Relaxed structures: LaPdSi

The amount of Ba in LaPdSi was varied, by putting it in place of one La atom in cells of 24 and 12 atoms. In each cell the atoms and the lattice relaxed.

LaPdSi (P213), relaxed in PBEsol (our DFT code):
{"group": "P2_13", "cell": {"a": 6.406}, "sites": [["La", "4a", 0.1055, 0.1055, 0.1055], ["Pd", "4a", 0.0845, 0.5845, 0.9155], ["Si", "4a", 0.177, 0.323, 0.677]]}

LaPdSi (P213), relaxed in SCAN+rVV10 (VASP):
{"group": "P2_13", "cell": {"a": 6.421}, "sites": [["La", "4a", 0.1071, 0.1071, 0.1071], ["Pd", "4a", 0.0853, 0.5853, 0.9147], ["Si", "4a", 0.175, 0.325, 0.675]]}

LaPdSi (P213), relaxed in r2SCAN+SOC (our DFT code):
{"group": "P2_13", "cell": {"a": 6.468}, "sites": [["La", "4a", 0.1054, 0.1054, 0.1054], ["Pd", "4a", 0.085, 0.585, 0.915], ["Si", "4a", 0.1761, 0.3239, 0.6761]]}

LaPdSi (P213), relaxed in HSE06 (our DFT code):
{"group": "P2_13", "cell": {"a": 6.461}, "sites": [["La", "4a", 0.103, 0.103, 0.103], ["Pd", "4a", 0.0859, 0.5859, 0.9141], ["Si", "4a", 0.1765, 0.3235, 0.6765]]}

Ba substituting for La in LaPdSi (P213), 12.5% Ba, relaxed in r2SCAN (our DFT code):
{"group": "R3", "cell": {"a": 9.217, "c": 22.318}, "sites": [["Ba", "3a", 0, 0, 0.9388], ["La", "3a", 0, 0, 0.4462], ["La", "9b", 0.0883, 0.4073, 0.3519], ["La", "9b", 0.0993, 0.4051, 0.8507], ["Pd", "3a", 0, 0, 0.2936], ["Pd", "3a", 0, 0, 0.7892], ["Pd", "9b", 0.0417, 0.7729, 0.5686], ["Pd", "9b", 0.0541, 0.7762, 0.0702], ["Si", "3a", 0, 0, 0.0892], ["Si", "3a", 0, 0, 0.589], ["Si", "9b", 0.1137, 0.7206, 0.9728], ["Si", "9b", 0.1202, 0.7375, 0.4705]]}

Ba substituting for La in LaPdSi (P213), 12.5% Ba, relaxed in PBEsol (our DFT code):
{"group": "R3", "cell": {"a": 9.127, "c": 22.074}, "sites": [["Ba", "3a", 0, 0, 0.9387], ["La", "3a", 0, 0, 0.4459], ["La", "9b", 0.0869, 0.4075, 0.3518], ["La", "9b", 0.0995, 0.4045, 0.851], ["Pd", "3a", 0, 0, 0.2932], ["Pd", "3a", 0, 0, 0.7881], ["Pd", "9b", 0.0419, 0.7732, 0.5684], ["Pd", "9b", 0.0547, 0.7766, 0.0707], ["Si", "3a", 0, 0, 0.0896], ["Si", "3a", 0, 0, 0.5897], ["Si", "9b", 0.1132, 0.7212, 0.9729], ["Si", "9b", 0.122, 0.7396, 0.4702]]}

Ba substituting for La in LaPdSi (P213), 12.5% Ba, relaxed in r2SCAN+SOC (our DFT code):
{"group": "R3", "cell": {"a": 9.216, "c": 22.309}, "sites": [["Ba", "3a", 0, 0, 0.9388], ["La", "3a", 0, 0, 0.4461], ["La", "9b", 0.0882, 0.4072, 0.3519], ["La", "9b", 0.0995, 0.405, 0.8506], ["Pd", "3a", 0, 0, 0.2934], ["Pd", "3a", 0, 0, 0.789], ["Pd", "9b", 0.0418, 0.773, 0.5687], ["Pd", "9b", 0.0543, 0.7764, 0.0703], ["Si", "3a", 0, 0, 0.0891], ["Si", "3a", 0, 0, 0.589], ["Si", "9b", 0.1136, 0.7204, 0.9729], ["Si", "9b", 0.1203, 0.7378, 0.4705]]}

Ba substituting for La in LaPdSi (P213), 12.5% Ba, relaxed in HSE06 (our DFT code):
{"group": "R3", "cell": {"a": 9.205, "c": 22.282}, "sites": [["Ba", "3a", 0, 0, 0.9394], ["La", "3a", 0, 0, 0.4476], ["La", "9b", 0.0893, 0.4054, 0.3517], ["La", "9b", 0.1016, 0.4036, 0.85], ["Pd", "3a", 0, 0, 0.2938], ["Pd", "3a", 0, 0, 0.7894], ["Pd", "9b", 0.0406, 0.7725, 0.5686], ["Pd", "9b", 0.0533, 0.7755, 0.07], ["Si", "3a", 0, 0, 0.0888], ["Si", "3a", 0, 0, 0.5899], ["Si", "9b", 0.1142, 0.7209, 0.9728], ["Si", "9b", 0.1209, 0.7386, 0.4705]]}

Ba substituting for La in LaPdSi (P213), 25% Ba, relaxed in r2SCAN (our DFT code):
{"group": "R3", "cell": {"a": 9.275, "c": 11.149}, "sites": [["Ba", "3a", 0, 0, 0.1219], ["La", "9b", 0.0916, 0.6831, 0.2963], ["Pd", "3a", 0, 0, 0.4201], ["Pd", "9b", 0.0439, 0.2707, 0.8615], ["Si", "3a", 0, 0, 0.8183], ["Si", "9b", 0.1157, 0.393, 0.0554]]}

Ba substituting for La in LaPdSi (P213), 25% Ba, relaxed in PBEsol (our DFT code):
{"group": "R3", "cell": {"a": 9.183, "c": 11.026}, "sites": [["Ba", "3a", 0, 0, 0.1223], ["La", "9b", 0.0904, 0.6822, 0.296], ["Pd", "3a", 0, 0, 0.4223], ["Pd", "9b", 0.0445, 0.2708, 0.8611], ["Si", "3a", 0, 0, 0.8174], ["Si", "9b", 0.1161, 0.3922, 0.0555]]}

Ba substituting for La in LaPdSi (P213), 25% Ba, relaxed in SCAN+rVV10 (VASP):
{"group": "R3", "cell": {"a": 9.207, "c": 11.072}, "sites": [["Ba", "3a", 0, 0, 0.1223], ["La", "9b", 0.0907, 0.6814, 0.2961], ["Pd", "3a", 0, 0, 0.4197], ["Pd", "9b", 0.0441, 0.2705, 0.8614], ["Si", "3a", 0, 0, 0.8201], ["Si", "9b", 0.1147, 0.3931, 0.0552]]}

Ba substituting for La in LaPdSi (P213), 25% Ba, relaxed in r2SCAN+SOC (our DFT code):
{"group": "R3", "cell": {"a": 9.276, "c": 11.144}, "sites": [["Ba", "3a", 0, 0, 0.1219], ["La", "9b", 0.0916, 0.6829, 0.2963], ["Pd", "3a", 0, 0, 0.4203], ["Pd", "9b", 0.044, 0.2708, 0.8614], ["Si", "3a", 0, 0, 0.8183], ["Si", "9b", 0.1157, 0.3931, 0.0554]]}

Ba substituting for La in LaPdSi (P213), 25% Ba, relaxed in HSE06 (our DFT code):
{"group": "R3", "cell": {"a": 9.27, "c": 11.117}, "sites": [["Ba", "3a", 0, 0, 0.1201], ["La", "9b", 0.0936, 0.6867, 0.2972], ["Pd", "3a", 0, 0, 0.4195], ["Pd", "9b", 0.0432, 0.2707, 0.8616], ["Si", "3a", 0, 0, 0.8174], ["Si", "9b", 0.1166, 0.3934, 0.0556]]}
